Sr5Cr2C6 (R-3m)

The starting structure is that of Ce5Fe2B6 (R-3m), with Fe replaced by Cr, B replaced by C, and Ce replaced by Sr.

Method
VASP relaxed the atoms and the lattice in PBE, with PBE PAW potentials (C, Cr_pv, Sr_sv), a 520 eV cutoff, Gaussian smearing of 0.1 eV and 6×6×6 k-points along the computed cell's own vectors. The spins are collinear and spin–orbit coupling is left out, so no moment has an orbital part. An atom's moment is the part within a sphere round it, so the atoms' moments needn't add up to the cell's. In a test, such moments on V to Ni lay typically 0.2 to 0.4 μB from measured ordered moments. In a test, a search of spin orders like the one below ended with antiparallel spins for three in four known antiferromagnets, and with parallel ones for seven in eight ferromagnets.

Computing times, on virtual CPUs of a shared Intel Xeon server
Method | k-points | Work | Runs | Total CPU time
PBE (VASP) | 6×6×6 | 1 cell of 13 atoms, relaxed | 6 | 4.6 h
A total includes any relaxation, mostly from another method's geometry, and further runs for band edges, spin states, other properties or references, whose cells and meshes can differ.

A machine-learned potential finds that the relaxed structure, once disturbed, distorts and gains about 131 meV per atom or more. The PBE formation energy is against the pure elements, each relaxed by the same method, and has no fitted corrections. In a test on known compounds, such values lay typically 0.05 eV per atom from measured enthalpies, and over 0.18 in one case of ten.

Results
Property | Method and value
Net spin moment of the 13-atom cell | PBE gives 5.25 μB
Formation energy | PBE gives 0.568 eV/atom
Volume | PBE gives 20.33 Å³ per atom

In PBE the state given has parallel spins, and no gap or one of under 0.1 eV. Its spins started with sizes of 3 μB on Cr. The crystal was first relaxed from a start with parallel spins, and two other patterns of signs were then tried at that geometry. The first state is the one given. The nearest other had antiparallel spins that cancel, and lay 11 meV per atom of Cr above it. An order that wasn't tried may lie lower. The relaxation kept the symmetry of the atoms and their starting spins. Any distortions of under 0.02 Å were then averaged out.

As the formation energy is positive, the crystal is unstable against its elements in this method.

Structure
The crystal is trigonal (R-3m). Its 13-atom cell in fractional coordinates:
a, b, c = 5.744, 5.744, 9.828 Å; α, β, γ = 90°, 106.99°, 120°
C 0.7469 0.5 0.5
C 0.2531 0.7531 0.5
C 0 0.2469 0.5
C 0.7469 0.2469 0.5
C 0 0.7531 0.5
C 0.2531 0.5 0.5
Cr 0.7206 0.8603 0.5809
Cr 0.2794 0.1397 0.4191
Sr 0 0 0
Sr 0.516 0.758 0.2739
Sr 0.484 0.242 0.7261
Sr 0.1698 0.5849 0.7548
Sr 0.8302 0.4151 0.2452

Spin moments in μB, in the same order of atoms:
PBE: −0.12 −0.12 −0.12 −0.12 −0.12 −0.12 3.00 3.00 −0.03 0.01 0.01 −0.02 −0.02